Relaxed structures: MgPd3O6

One point defect at a time was put into MgPd3O6: O vacancy (3-fold site); Mg vacancy; Pd vacancy (4-fold site). The perfect cell has 40 atoms. Its lattice was held, and the atoms relaxed.

MgPd3O6 (Cmmm), relaxed in SOGGA (VASP):
{"group": "Cmmm", "cell": {"a": 7.034, "b": 9.804, "c": 3.121}, "sites": [["Mg", "2a", 0, 0, 0], ["O", "4j", 0, 0.1498, 0.5], ["O", "8p", 0.2115, 0.3738, 0], ["Pd", "2b", 0, 0.5, 0], ["Pd", "4f", 0.25, 0.25, 0.5]]}

A neutral O vacancy (3-fold site) in MgPd3O6 (Cmmm), 40-atom cell, relaxed in r2SCAN (our DFT code):
39
Lattice="-7.0896 0 0 3.5448 -4.939 6.2608 3.5448 4.939 6.2608" pbc="T T T"
O -5.065 -1.255 3.15
O -2.072 -1.245 3.149
Pd -3.565 0.001 3.136
Mg -0.035 -0.006 3.121
O -2.073 1.247 3.131
O -5.031 1.252 3.11
O -3.516 -3.456 4.69
Pd -1.752 -2.471 4.695
Pd 1.78 -2.504 4.705
O 0.009 -1.494 4.697
O -0.04 1.487 4.69
Pd -1.81 2.475 4.695
Pd 1.706 2.537 4.752
O -3.6 3.529 4.768
Mg -3.326 -4.854 6.261
O 1.606 -3.832 6.261
O -1.362 -3.709 6.261
O 2.052 -1.272 6.261
O -2.065 -1.24 6.261
Mg -0.032 -0.001 6.261
Pd 3.511 0.02 6.261
O -2.092 1.266 6.261
O 2.002 1.315 6.261
O -1.447 3.666 6.261
Pd 0.157 4.757 6.261
O 3.574 -3.456 7.832
Pd -1.752 -2.471 7.827
Pd 1.78 -2.504 7.817
O 0.009 -1.494 7.825
O -0.04 1.487 7.832
Pd -1.81 2.475 7.827
Pd 1.706 2.537 7.77
O 3.489 3.529 7.754
O 2.025 -1.255 9.372
O 5.018 -1.245 9.373
Mg -0.035 -0.006 9.4
Pd 3.525 0.001 9.386
O 5.017 1.247 9.39
O 2.059 1.252 9.412

A neutral O vacancy (3-fold site) in MgPd3O6 (Cmmm), 40-atom cell, relaxed in PBEsol (our DFT code):
39
Lattice="-7.0546 0 0 3.5273 -4.9165 6.2612 3.5273 4.9165 6.2612" pbc="T T T"
O -5.045 -1.246 3.148
O -2.057 -1.239 3.144
Pd -3.547 0.001 3.132
Mg -0.03 -0.006 3.122
O -5.01 1.245 3.113
O -2.058 1.24 3.132
O -3.5 -3.442 4.69
Pd -1.745 -2.461 4.695
Pd 1.77 -2.492 4.705
O 0.009 -1.488 4.697
O -0.037 1.485 4.69
Pd -1.801 2.464 4.696
Pd 1.699 2.527 4.754
O -3.582 3.508 4.77
Mg -3.324 -4.836 6.261
O 1.601 -3.813 6.261
O -1.361 -3.692 6.261
O 2.036 -1.263 6.261
O -2.053 -1.235 6.261
Mg -0.027 0.002 6.261
Pd 3.493 0.02 6.261
O -2.076 1.256 6.261
O 1.988 1.307 6.261
O -1.438 3.651 6.261
Pd 0.159 4.735 6.261
O 3.554 -3.442 7.832
Pd -1.745 -2.461 7.827
Pd 1.77 -2.492 7.817
O 0.009 -1.488 7.826
O -0.037 1.485 7.832
Pd -1.801 2.464 7.826
Pd 1.699 2.527 7.769
O 3.473 3.508 7.753
O 2.01 -1.246 9.375
O 4.997 -1.239 9.378
Mg -0.03 -0.006 9.4
Pd 3.508 0.001 9.39
O 2.044 1.245 9.41
O 4.997 1.24 9.391

A neutral O vacancy (3-fold site) in MgPd3O6 (Cmmm), 40-atom cell, relaxed in SOGGA (VASP):
39
Lattice="-7.0337 0 0 3.5169 -4.9019 6.243 3.5169 4.9019 6.243" pbc="T T T"
O -5.034 -1.24 3.139
O -2.049 -1.233 3.134
Pd -3.537 0.001 3.124
Mg -0.029 -0.005 3.114
O -4.999 1.242 3.108
O -2.049 1.235 3.123
O -3.489 -3.432 4.676
Pd -1.739 -2.454 4.681
Pd 1.765 -2.485 4.692
O 0.009 -1.484 4.683
O -0.038 1.482 4.676
Pd -1.797 2.458 4.682
Pd 1.692 2.522 4.741
O -3.572 3.497 4.756
Mg -3.315 -4.822 6.243
O 1.602 -3.806 6.243
O -1.355 -3.683 6.243
O 2.027 -1.258 6.243
O -2.043 -1.231 6.243
Mg -0.026 0.003 6.243
Pd 3.483 0.019 6.243
O -2.067 1.251 6.243
O 1.979 1.3 6.243
O -1.437 3.642 6.243
Pd 0.163 4.717 6.243
Pd 1.692 2.522 7.745
O 3.462 3.497 7.73
O 3.544 -3.432 7.81
Pd -1.739 -2.454 7.805
Pd 1.765 -2.485 7.794
O 0.009 -1.484 7.803
O -0.038 1.482 7.81
Pd -1.797 2.458 7.804
O 2 -1.24 9.347
O 4.985 -1.233 9.352
Mg -0.029 -0.005 9.372
Pd 3.497 0.001 9.362
O 2.035 1.242 9.378
O 4.985 1.235 9.363

A neutral O vacancy (3-fold site) in MgPd3O6 (Cmmm), 40-atom cell, relaxed in r2SCAN+rVV10 (our DFT code):
39
Lattice="-7.0704 0 0 3.5352 -4.9262 6.238 3.5352 4.9262 6.238" pbc="T T T"
O -5.057 -1.248 3.14
O -2.065 -1.238 3.137
Pd -3.557 0.002 3.128
Mg -0.033 -0.006 3.111
O -2.065 1.241 3.121
O -5.021 1.251 3.106
O -3.504 -3.448 4.671
Pd -1.745 -2.465 4.677
Pd 1.775 -2.499 4.688
O 0.01 -1.491 4.68
O -0.042 1.486 4.673
Pd -1.808 2.469 4.678
Pd 1.697 2.535 4.738
O -3.593 3.521 4.752
Mg -3.319 -4.841 6.238
O 1.613 -3.831 6.238
O -1.351 -3.702 6.238
O 2.043 -1.268 6.238
O -2.057 -1.236 6.238
Mg -0.03 -0.001 6.238
Pd 3.5 0.019 6.238
O -2.084 1.26 6.238
O 1.992 1.308 6.238
O -1.445 3.659 6.238
Pd 0.167 4.732 6.238
Pd 1.697 2.535 7.738
O 3.478 3.521 7.724
O 3.566 -3.448 7.805
Pd -1.745 -2.465 7.799
Pd 1.775 -2.499 7.788
O 0.01 -1.491 7.796
O -0.042 1.486 7.803
Pd -1.808 2.469 7.798
O 2.014 -1.248 9.336
O 5.006 -1.238 9.339
Pd 3.513 0.002 9.348
Mg -0.033 -0.006 9.365
O 5.006 1.241 9.355
O 2.05 1.251 9.37

A neutral Mg vacancy in MgPd3O6 (Cmmm), 40-atom cell, spin-polarized, relaxed in r2SCAN (our DFT code):
{"group": "Immm", "cell": {"a": 7.09, "b": 9.878, "c": 12.522}, "sites": [["Mg", "2c", 0, 0, 0.5], ["Mg", "4i", 0, 0, 0.2388], ["O", "8l", 0, 0.1493, 0.374], ["O", "8l", 0, 0.1634, 0.1296], ["O", "8n", 0.2019, 0.3672, 0.5], ["O", "8n", 0.2123, 0.376, 0], ["O", "16o", 0.2106, 0.3735, 0.2524], ["Pd", "2b", 0, 0.5, 0.5], ["Pd", "2d", 0, 0.5, 0], ["Pd", "4j", 0, 0.5, 0.2537], ["Pd", "16o", 0.2498, 0.2468, 0.3751]]}

A neutral Mg vacancy in MgPd3O6 (Cmmm), 40-atom cell, spin-polarized, relaxed in PBEsol (our DFT code) (doubtful):
{"group": "Immm", "cell": {"a": 7.055, "b": 9.833, "c": 12.522}, "sites": [["Mg", "2c", 0, 0, 0.5], ["Mg", "4i", 0, 0, 0.2394], ["O", "8l", 0, 0.15, 0.3741], ["O", "8l", 0, 0.1629, 0.1296], ["O", "8n", 0.2044, 0.3683, 0.5], ["O", "8n", 0.2128, 0.376, 0], ["O", "16o", 0.2111, 0.3737, 0.2522], ["Pd", "2b", 0, 0.5, 0.5], ["Pd", "2d", 0, 0.5, 0], ["Pd", "4j", 0, 0.5, 0.2535], ["Pd", "16o", 0.25, 0.2471, 0.3751]]}

A neutral Mg vacancy in MgPd3O6 (Cmmm), 40-atom cell, spin-polarized, relaxed in SOGGA (VASP) (doubtful):
{"group": "Immm", "cell": {"a": 7.034, "b": 9.804, "c": 12.486}, "sites": [["Mg", "2c", 0, 0, 0.5], ["Mg", "4i", 0, 0, 0.2393], ["O", "8l", 0, 0.1503, 0.3742], ["O", "8l", 0, 0.1629, 0.1297], ["O", "8n", 0.2049, 0.3685, 0.5], ["O", "8n", 0.2132, 0.3761, 0], ["O", "16o", 0.2116, 0.3739, 0.2521], ["Pd", "2b", 0, 0.5, 0.5], ["Pd", "2d", 0, 0.5, 0], ["Pd", "4j", 0, 0.5, 0.2534], ["Pd", "16o", 0.25, 0.2471, 0.3751]]}

A neutral Mg vacancy in MgPd3O6 (Cmmm), 40-atom cell, spin-polarized, relaxed in r2SCAN+rVV10 (our DFT code):
{"group": "Immm", "cell": {"a": 7.07, "b": 9.852, "c": 12.476}, "sites": [["Mg", "2c", 0, 0, 0.5], ["Mg", "4i", 0, 0, 0.2387], ["O", "8l", 0, 0.1493, 0.3738], ["O", "8l", 0, 0.163, 0.129], ["O", "8n", 0.203, 0.3677, 0.5], ["O", "8n", 0.2129, 0.3763, 0], ["O", "16o", 0.2111, 0.3738, 0.2524], ["Pd", "2b", 0, 0.5, 0.5], ["Pd", "2d", 0, 0.5, 0], ["Pd", "4j", 0, 0.5, 0.2538], ["Pd", "16o", 0.2498, 0.2468, 0.3751]]}
